Relaxed structures: CaRh4P3

One point defect at a time was put into CaRh4P3: P vacancy (8-fold site); P-on-Ca antisite; Rh vacancy. The perfect cell has 32 atoms. Its lattice was held, and the atoms relaxed.

A neutral P vacancy (8-fold site) in CaRh4P3 (P4/mmm), 32-atom cell, relaxed in r2SCAN:
{"group": "I4/mmm", "cell": {"a": 7.922, "c": 15.254}, "sites": [["Ca", "4d", 0, 0.5, 0.25], ["Ca", "4e", 0, 0, 0.2511], ["P", "2a", 0, 0, 0], ["P", "4c", 0, 0.5, 0], ["P", "16m", 0.2471, 0.2471, 0.3318], ["Rh", "16n", 0, 0.2481, 0.0917], ["Rh", "16n", 0, 0.2531, 0.4084]]}

A neutral P vacancy (8-fold site) in CaRh4P3 (P4/mmm), 32-atom cell, relaxed in PBEsol:
{"group": "I4/mmm", "cell": {"a": 7.881, "c": 15.158}, "sites": [["Ca", "4d", 0, 0.5, 0.25], ["Ca", "4e", 0, 0, 0.2511], ["P", "2a", 0, 0, 0], ["P", "4c", 0, 0.5, 0], ["P", "16m", 0.247, 0.247, 0.3308], ["Rh", "16n", 0, 0.2484, 0.0918], ["Rh", "16n", 0, 0.2522, 0.4087]]}

A neutral P-on-Ca antisite in CaRh4P3 (P4/mmm), 32-atom cell, relaxed in r2SCAN:
{"group": "I4mm", "cell": {"a": 7.922, "c": 15.254}, "sites": [["Ca", "2a", 0, 0, 0.4948], ["Ca", "4b", 0, 0.5, 0.4959], ["P", "2a", 0, 0, 0.05], ["P", "2a", 0, 0, 0.2524], ["P", "2a", 0, 0, 0.7476], ["P", "4b", 0, 0.5, 0.2488], ["P", "8c", 0.2429, 0.2429, 0.5715], ["P", "8c", 0.2472, 0.2472, 0.9199], ["Rh", "8d", 0, 0.2442, 0.1484], ["Rh", "8d", 0, 0.2504, 0.8382], ["Rh", "8d", 0, 0.2506, 0.3375], ["Rh", "8d", 0, 0.2519, 0.6564]]}

A neutral P-on-Ca antisite in CaRh4P3 (P4/mmm), 32-atom cell, relaxed in PBEsol:
{"group": "I4mm", "cell": {"a": 7.881, "c": 15.158}, "sites": [["Ca", "2a", 0, 0, 0.4951], ["Ca", "4b", 0, 0.5, 0.4959], ["P", "2a", 0, 0, 0.0471], ["P", "2a", 0, 0, 0.2513], ["P", "2a", 0, 0, 0.7475], ["P", "4b", 0, 0.5, 0.2486], ["P", "8c", 0.2436, 0.2436, 0.5714], ["P", "8c", 0.2471, 0.2471, 0.9202], ["Rh", "8d", 0, 0.2448, 0.1492], ["Rh", "8d", 0, 0.2502, 0.8382], ["Rh", "8d", 0, 0.2506, 0.3376], ["Rh", "8d", 0, 0.2519, 0.6563]]}

A neutral Rh vacancy in CaRh4P3 (P4/mmm), 32-atom cell, relaxed in r2SCAN:
{"group": "Imm2", "cell": {"a": 7.922, "b": 7.922, "c": 15.254}, "sites": [["Ca", "4d", 0, 0.2473, 0.4996], ["Ca", "4d", 0, 0.2557, 0.9974], ["P", "4c", 0.2439, 0.5, 0.9232], ["P", "4c", 0.247, 0.5, 0.4216], ["P", "4c", 0.2481, 0, 0.5756], ["P", "4c", 0.2495, 0.5, 0.579], ["P", "4d", 0, 0.2491, 0.2508], ["P", "4d", 0, 0.2493, 0.7517], ["Rh", "2a", 0, 0, 0.1572], ["Rh", "2a", 0, 0, 0.3417], ["Rh", "2a", 0, 0, 0.6619], ["Rh", "2a", 0, 0, 0.8442], ["Rh", "2b", 0, 0.5, 0.1592], ["Rh", "2b", 0, 0.5, 0.3398], ["Rh", "2b", 0, 0.5, 0.6621], ["Rh", "8e", 0.2484, 0.2504, 0.8409], ["Rh", "8e", 0.25, 0.2495, 0.6578]]}

A neutral Rh vacancy in CaRh4P3 (P4/mmm), 32-atom cell, relaxed in PBEsol:
{"group": "Imm2", "cell": {"a": 7.881, "b": 7.881, "c": 15.158}, "sites": [["Ca", "4d", 0, 0.2465, 0.4995], ["Ca", "4d", 0, 0.2556, 0.9978], ["P", "4c", 0.2418, 0.5, 0.9221], ["P", "4c", 0.2471, 0.5, 0.4227], ["P", "4c", 0.2481, 0, 0.5756], ["P", "4c", 0.2495, 0.5, 0.5781], ["P", "4d", 0, 0.249, 0.2506], ["P", "4d", 0, 0.2508, 0.7521], ["Rh", "2a", 0, 0, 0.1572], ["Rh", "2a", 0, 0, 0.342], ["Rh", "2a", 0, 0, 0.662], ["Rh", "2a", 0, 0, 0.8444], ["Rh", "2b", 0, 0.5, 0.1592], ["Rh", "2b", 0, 0.5, 0.34], ["Rh", "2b", 0, 0.5, 0.6616], ["Rh", "8e", 0.2486, 0.2501, 0.8409], ["Rh", "8e", 0.2499, 0.2496, 0.6579]]}
